Relaxed structures: UPdIn

The amount of Ni in UPdIn was varied, by putting it in place of one Pd atom (next to 6 In and 3 U) in cells of 27 and 18 atoms. In each cell the atoms and the lattice relaxed.

Ni substituting for Pd (next to 6 In and 3 U) in UPdIn (P-62m), 11.1% Ni, spin-polarized, relaxed in PBEsol:
{"group": "R3m", "cell": {"a": 12.387, "c": 12.579}, "sites": [["In", "9b", 0.1614, 0.0807, 0.8377], ["In", "9b", 0.1621, 0.081, 0.1636], ["In", "9b", 0.1642, 0.0821, 0.4986], ["Ni", "3a", 0, 0, 0.0006], ["Pd", "3a", 0, 0, 0.3323], ["Pd", "3a", 0, 0, 0.6669], ["Pd", "18c", 0.0001, 0.3328, 0.8333], ["U", "9b", 0.0488, 0.5244, 0.0003], ["U", "9b", 0.0524, 0.5262, 0.3339], ["U", "9b", 0.0545, 0.5273, 0.666]]}

Ni substituting for Pd (next to 6 In and 3 U) in UPdIn (P-62m), 16.7% Ni, spin-polarized, relaxed in PBEsol:
{"group": "P-62m", "cell": {"a": 7.143, "c": 8.363}, "sites": [["In", "6i", 0, 0.2428, 0.2442], ["Ni", "1a", 0, 0, 0], ["Pd", "1b", 0, 0, 0.5], ["Pd", "4h", "1/3", "2/3", 0.2505], ["U", "3f", 0, 0.5826, 0], ["U", "3g", 0, 0.575, 0.5]]}
